IrRhAg6 (P-6m2)

IrRhAg6 was built from IrRhCu6 (P-6m2; itself made from RhCu3 by substitution) by replacing Cu by Ag.

Method
Our DFT code relaxed the cell in r2SCAN, with our DFT code's soft PAW datasets, plane waves to 500 eV, Gaussian smearing of 0.1 eV. That geometry also served for vdW-DF-cx (VASP). A copy was also relaxed with PBEsol (our DFT code) and the machine-learned potential PET-OMAD-S.

Computing times, on virtual CPUs of a shared Intel Xeon (Granite Rapids) server
Method | k-points | One run
r2SCAN (our DFT code) | 8×8×9 | 2.5 min on 2 CPUs
PBEsol (our DFT code) | 8×8×9 | 1.9 min on 1 CPU
vdW-DF-cx (VASP) | 8×8×9 | not given
r2SCAN+SOC (our DFT code) | 8×8×9 | 8.8 min on 2 CPUs
PET-OMAD-S | n/a | under 1 s on 1 CPU
One run is the wall time to compute the 8-atom cell from scratch, at fixed geometry with those k-points, plus any analysis of its bands, orbitals and charges, which differs between methods.

The density of states is a broadened average over interpolated bands, and can be 20% or more from the value at the Fermi level itself.

Structure
The crystal is hexagonal (P-6m2). Its primitive cell in POSCAR format:
IrRhAg6
1.0
5.7018 0 0
-2.8509 4.9379 0
0 0 4.6541
Ag Rh Ir
6 1 1
Direct
0.3376 0.1688 0.5
0.8312 0.1688 0.5
0.8312 0.6624 0.5
0.6636 0.8318 0
0.1682 0.8318 0
0.1682 0.3364 0
0.3333 0.6667 0.5
0.6667 0.3333 0

Properties
Property | Method and value
Formation energy (eV/atom) | r2SCAN gives 0.332, PBEsol gives 0.341, PET-OMAD-S gives 0.338
Volume per atom (Å³) | r2SCAN gives 16.38, PBEsol gives 15.90, PET-OMAD-S gives 15.86
Bulk modulus (GPa) | PET-OMAD-S gives 148
Density of states at E_F (states/eV per atom) | r2SCAN gives 0.78, PBEsol gives 0.88, vdW-DF-cx gives 0.89

It has no band gap in r2SCAN, and the states at the Fermi level are mainly Rh d and Ir d.

Stability
At 0 K, PET-OMAD-S finds no imaginary vibration in a supercell of 64 atoms. In r2SCAN it is unstable against its elements.